Magnetic moments of LiCoNiF6 (P42nm)

The starting structure is Materials Project mp-1222369.

VASP relaxed the atoms and the lattice in PBE+U, with PBE PAW potentials (Li_sv, F, Co, Ni_pv), a 520 eV cutoff, Gaussian smearing of 0.05 eV, U = 3.32 eV on Co d, U = 6.2 eV on Ni d and 5×5×3 k-points along the computed cell's own vectors. r2SCAN was run once at that geometry, with no U, from the same starting spins. The spins are collinear and spin–orbit coupling is left out, so no moment has an orbital part. An atom's moment is the part within a sphere round it, so the atoms' moments needn't add up to the cell's. In a test, such moments on V to Ni lay typically 0.2 to 0.4 μB from measured ordered moments. In a test, a search of spin orders like the one below ended with antiparallel spins for three in four known antiferromagnets, and with parallel ones for seven in eight ferromagnets.

Computing times, on virtual CPUs of a shared server
Method | k-points | Work | Runs | Total CPU time
PBE+U (VASP) | 5×5×3 | 1 cell of 18 atoms, relaxed | 13 | 3.1 h
r2SCAN (VASP) | 5×5×3 | 1 cell of 18 atoms, fixed geometry | 1 | 2.1 h
A total includes any relaxation, mostly from another method's geometry, and further runs for band edges, spin states, other properties or references, whose cells and meshes can differ.

The PBE+U formation energy is against the pure elements, each relaxed by the same method but with no U on Co or Ni. It includes the fitted corrections of Wang et al. (2021) that the Materials Project uses: −0.462 eV for each F, −1.638 eV for each Co and −2.541 eV for each Ni. In a test on known compounds, such values lay typically 0.05 eV per atom from measured enthalpies, and over 0.18 in one case of ten. It doesn't show whether the crystal is stable against other compounds.

The crystal is tetragonal (P42nm). Its 18-atom cell in JSON:
{"lattice_angstrom": [[4.6457, 0.0, 0.0], [0.0, 4.6457, 0.0], [0.0, 0.0, 9.1894]], "species": ["Li", "Li", "F", "F", "F", "F", "F", "F", "F", "F", "F", "F", "F", "F", "Co", "Co", "Ni", "Ni"], "fractional": [[0.5, 0.5, 0.1705], [0.0, 0.0, 0.6705], [0.1942, 0.8058, 0.1612], [0.8058, 0.1942, 0.1612], [0.3058, 0.3058, 0.6612], [0.6942, 0.6942, 0.6612], [0.804, 0.196, 0.8398], [0.196, 0.804, 0.8398], [0.696, 0.696, 0.3398], [0.304, 0.304, 0.3398], [0.2116, 0.7884, 0.4972], [0.7884, 0.2116, 0.4972], [0.2884, 0.2884, 0.9972], [0.7116, 0.7116, 0.9972], [0.5, 0.5, 0.4999], [0.0, 0.0, 0.9999], [0.5, 0.5, 0.8332], [0.0, 0.0, 0.3332]]}

Spin moments in μB, in the same order of atoms:
PBE+U: 0.00 0.00 −0.12 −0.12 0.12 0.12 −0.07 −0.07 0.07 0.07 0.11 0.11 −0.11 −0.11 3.26 −3.26 1.82 −1.82
r2SCAN: 0.00 0.00 −0.14 −0.14 0.14 0.14 −0.06 −0.06 0.06 0.06 0.11 0.11 −0.11 −0.11 3.20 −3.20 1.72 −1.72

Property | Method and value
Net spin moment of the 18-atom cell | PBE+U gives 0.00 μB, r2SCAN gives 0.00 μB
Formation energy | PBE+U gives −2.494 eV/atom
Volume | PBE+U gives 11.02 Å³ per atom

In PBE+U the state given has antiparallel spins that cancel, and a gap at the computed k-points. Its spins started with sizes of 4 μB on Co and 3 μB on Ni. The crystal was first relaxed from a start with parallel spins, and two other patterns of signs were then tried at that geometry. The lower lay 33 meV per atom of Co or Ni below the first state, so it was relaxed in its turn and is the one given. The first had parallel spins, with a net moment of 12.00 μB for this cell. An order that wasn't tried may lie lower. The same was done from low starting moments on Co and Ni, which ended 52 meV per atom higher, with up to 1.8 μB on Co or Ni. The relaxation kept the symmetry of the atoms and their starting spins. Any distortions of under 0.02 Å were then averaged out.